Hf6Co16Ge7 (Fm-3m)

The starting structure is Materials Project mp-672657.

VASP relaxed the atoms and the lattice in PBE, with PBE PAW potentials (Co, Ge_d, Hf_pv), a 520 eV cutoff, Gaussian smearing of 0.1 eV and 4×4×4 k-points along the computed cell's own vectors. The spins are collinear and spin–orbit coupling is left out, so no moment has an orbital part. An atom's moment is the part within a sphere round it, so the atoms' moments needn't add up to the cell's.

Computing times, on virtual CPUs of a shared Intel Xeon server
Method | k-points | Work | Runs | Total CPU time
PBE (VASP) | 4×4×4 | 1 cell of 29 atoms, relaxed | 2 | 2 h
A total includes any relaxation, mostly from another method's geometry, and further runs for band edges, spin states, other properties or references, whose cells and meshes can differ.

The PBE formation energy is against the pure elements, each relaxed by the same method, and has no fitted corrections. In a test on known compounds, such values lay typically 0.05 eV per atom from measured enthalpies, and over 0.18 in one case of ten. It doesn't show whether the crystal is stable against other compounds.

The crystal is cubic, Fm-3m (No. 225), with a = 11.513 Å. These and the sites are of the conventional cell, and the computed one has 29 atoms.

Element | Site | Position | Spin moment in PBE (μB)
Co | 32f | 0.1205, 0.1205, 0.3795 | 0.00
Co | 32f | 0.1697, 0.1697, 0.1697 | 0.00
Ge | 24d | 0, 1/4, 1/4 | 0.00
Ge | 4b | 0, 0, 1/2 | 0.00
Hf | 24e | 0, 0, 0.2034 | 0.00

Net spin moment of the 29-atom cell: PBE gives 0.00 μB
Formation energy: PBE gives −0.472 eV/atom
Volume: PBE gives 13.16 Å³ per atom

In PBE the state given has no atom with a moment of 0.1 μB or more, and no gap or one of under 0.1 eV. Its spins started with sizes of 2.5 μB on Co. The crystal was relaxed from a start with parallel spins. No antiparallel start was tried, and one might keep its moments. The relaxation kept the symmetry of the atoms and their starting spins. Any distortions of under 0.02 Å were then averaged out.